Relaxed structures: Y2ScAlN4

One point defect at a time was put into Y2ScAlN4: N vacancy (next to 1 Al, 2 Sc and 3 Y); Y vacancy (site 1 of 2); Al-on-Y antisite (site 2 of 2). The perfect cell has 32 atoms. Its lattice was held, and the atoms relaxed.

A neutral N vacancy (next to 1 Al, 2 Sc and 3 Y) in Y2ScAlN4 (P2/m), 32-atom cell, relaxed in PBEsol (VASP):
31
Lattice="0 6.4812 0 5.6592 -3.2406 -0.0336 -1.8228 0 -10.5297" pbc="T T T"
Y -1.822 0 -10.528
N -0.853 1.63 -9.084
N 1.939 3.241 -9.147
N -0.853 4.851 -9.084
Sc 2.898 -1.663 -7.892
Sc 2.898 1.663 -7.892
Al 0.032 3.241 -7.912
Al -0.082 0 -7.827
N 0.931 1.617 -6.762
N 0.931 4.864 -6.762
N 3.797 0 -6.727
N 3.839 3.241 -6.73
Y 1.911 0 -5.307
Y -0.904 1.636 -5.239
Y 1.928 3.241 -5.249
Y -0.904 4.845 -5.239
N 0.054 3.241 -3.874
N 2.906 -1.617 -3.818
N 0.001 0 -3.842
N 2.906 1.617 -3.818
Sc 0.969 1.613 -2.655
Al 3.856 3.241 -2.675
Sc 0.969 4.869 -2.655
Al 3.741 0 -2.638
N 4.675 -1.62 -1.491
N 4.675 1.62 -1.491
N 1.936 0 -1.418
N 1.897 3.241 -1.368
Y 0.034 3.241 -0.077
Y 2.82 1.637 -0.034
Y 2.82 4.844 -0.034

A neutral Y vacancy (site 1 of 2) in Y2ScAlN4 (P2/m), 32-atom cell, spin-polarized, relaxed in PBEsol (VASP):
{"group": "C2/m", "cell": {"a": 11.319, "b": 6.481, "c": 10.686, "beta": 99.48}, "sites": [["Al", "4i", 0.1148, 0, 0.7559], ["Al", "4i", 0.1321, 0.5, 0.7511], ["N", "4i", 0.0573, 0, 0.3636], ["N", "4i", 0.0662, 0.5, 0.3709], ["N", "4i", 0.1847, 0.5, 0.1296], ["N", "4i", 0.2016, 0, 0.1442], ["N", "8j", 0.0692, 0.2598, 0.8484], ["N", "8j", 0.1863, 0.2524, 0.6354], ["Sc", "8j", 0.1211, 0.2449, 0.2448], ["Y", "2b", 0, 0.5, 0], ["Y", "4e", 0.25, 0.25, 0], ["Y", "4h", 0, 0.2524, 0.5], ["Y", "4i", 0.2485, 0, 0.5035]]}

A neutral Al-on-Y antisite (site 2 of 2) in Y2ScAlN4 (P2/m), 32-atom cell, relaxed in PBEsol (VASP):
{"group": "C2/m", "cell": {"a": 11.319, "b": 6.481, "c": 10.686, "beta": 99.48}, "sites": [["Al", "2a", 0, 0, 0], ["Al", "8j", 0.1154, 0.2395, 0.2418], ["N", "4i", 0.0604, 0.5, 0.3577], ["N", "4i", 0.0641, 0, 0.3611], ["N", "4i", 0.1715, 0, 0.1308], ["N", "4i", 0.1858, 0.5, 0.1353], ["N", "8j", 0.056, 0.2368, 0.8724], ["N", "8j", 0.1865, 0.2544, 0.6337], ["Sc", "4i", 0.1247, 0, 0.7539], ["Sc", "4i", 0.1247, 0.5, 0.7486], ["Y", "2b", 0, 0.5, 0], ["Y", "4e", 0.25, 0.25, 0], ["Y", "4h", 0, 0.2489, 0.5], ["Y", "4i", 0.2484, 0.5, 0.4958]]}
